Relaxed structures: Hf4CdC2As

In Hf4CdC2As, every Hf atom was replaced by Ti, Zr or Ta. Each began in the structure of Hf4CdC2As, and the atoms and the lattice relaxed within its symmetry.

Ti4CdC2As (P-6m2), relaxed in PBEsol (VASP):
{"group": "P-6m2", "cell": {"a": 3.103, "c": 13.224}, "sites": [["As", "1b", 0, 0, 0.5], ["C", "2h", "1/3", "2/3", 0.2671], ["Cd", "1e", "2/3", "1/3", 0], ["Ti", "2g", 0, 0, 0.1844], ["Ti", "2i", "2/3", "1/3", 0.3541]]}

Zr4CdC2As (P-6m2), relaxed in PBEsol (VASP):
{"group": "P-6m2", "cell": {"a": 3.358, "c": 13.909}, "sites": [["As", "1b", 0, 0, 0.5], ["C", "2h", "1/3", "2/3", 0.2678], ["Cd", "1e", "2/3", "1/3", 0], ["Zr", "2g", 0, 0, 0.1803], ["Zr", "2i", "2/3", "1/3", 0.3594]]}

Ta4CdC2As (P-6m2), relaxed in PBEsol (VASP):
{"group": "P-6m2", "cell": {"a": 3.213, "c": 13.108}, "sites": [["As", "1b", 0, 0, 0.5], ["C", "2h", "1/3", "2/3", 0.2666], ["Cd", "1e", "2/3", "1/3", 0], ["Ta", "2g", 0, 0, 0.1822], ["Ta", "2i", "2/3", "1/3", 0.3583]]}

Ti4CdC2As (P-6m2), held on the lattice of Hf4CdC2As, relaxed in r2SCAN (VASP):
{"group": "P-6m2", "cell": {"a": 3.351, "c": 13.71}, "sites": [["As", "1b", 0, 0, 0.5], ["C", "2h", "1/3", "2/3", 0.2779], ["Cd", "1e", "2/3", "1/3", 0], ["Ti", "2g", 0, 0, 0.2015], ["Ti", "2i", "2/3", "1/3", 0.3639]]}

Ti4CdC2As (P-6m2), held on the lattice of Hf4CdC2As, relaxed in PBEsol (VASP):
{"group": "P-6m2", "cell": {"a": 3.312, "c": 13.73}, "sites": [["As", "1b", 0, 0, 0.5], ["C", "2h", "1/3", "2/3", 0.2769], ["Cd", "1e", "2/3", "1/3", 0], ["Ti", "2g", 0, 0, 0.2011], ["Ti", "2i", "2/3", "1/3", 0.3611]]}
